Ga6AlSb7 (I-4m2)

This crystal was modelled from Ga6AlAs7 (I-4m2; itself made from GaAs by substitution) by replacing As by Sb.

The geometry is from r2SCAN (our DFT code, 500 eV cutoff) under symmetry constraints. Single-point runs followed with the hybrid HSE06 (VASP).

Computing times, on virtual CPUs of a shared AMD EPYC server
Method | k-points | One run
r2SCAN (our DFT code) | 6×6×6 | 85 s on 2 CPUs
TM (VASP) | 6×6×6 | not given
HSE06 (VASP) | 3×3×3 | not given
HISS (our DFT code) | 3×3×3 | 76 s on 2 CPUs
One run is the wall time to compute the 14-atom cell from scratch, at fixed geometry with those k-points, plus any analysis of its bands, orbitals and charges, which differs between methods.

Spin-orbit coupling is left out of the properties listed below, though the crystal holds Sb. For the thermal conductivity, force constants were fitted to randomly displaced supercells, with k-meshes of their own, for the phonons' Boltzmann equation with three-phonon, four-phonon and isotope scattering. The crystal is perfect, ordered and at its 0 K volume, and conduction and scattering by electrons are left out. With r2SCAN or PBEsol, half of about 90 measured crystals came within a fifth and nine in ten within a factor of 2, not counting the softest and most anharmonic, for which no value is given. A random alloy can conduct several times less than an ordered one, and tens of times less if its masses differ widely. A learned potential lacks long-range dipole forces, and is typically 10 to 25% from DFT.

data_Ga6AlSb7
_symmetry_space_group_name_H-M 'I-4m2'
_symmetry_Int_Tables_number 119
_cell_length_a 4.347
_cell_length_b 4.347
_cell_length_c 42.866
_cell_angle_alpha 90
_cell_angle_beta 90
_cell_angle_gamma 90
loop_
_atom_site_label
_atom_site_fract_x
_atom_site_fract_y
_atom_site_fract_z
Al1 0 0 0
Ga1 0 0 0.4282
Ga2 0 0 0.1431
Ga3 0 0 0.2856
Sb1 0 0.5 0.1075
Sb2 0.5 0 0.1787
Sb3 0 0.5 0.25
Sb4 0.5 0 0.0361

At 0 K, r2SCAN finds no imaginary vibration at the zone centre.

Method | Band gap (eV) | Formation energy (eV/atom) | Volume per atom (Å³) | Mean lattice thermal conductivity at 300 K (W/(m K))
r2SCAN | 0.57 | −0.235 | 28.93 | 29.6
HSE06 | 0.87 | n/a | n/a | n/a

In r2SCAN the gap is direct; the valence edge is mainly Sb p; the conduction edge is mainly Ga s and Sb s. Local-orbital LDA in the program CP2K disagrees on the band gap, giving 0.03 eV. AM05 in the program VASP disagrees on the band gap, giving 0.14 eV. G0W0@r2SCAN in the program VASP has no result, as it failed a test of convergence.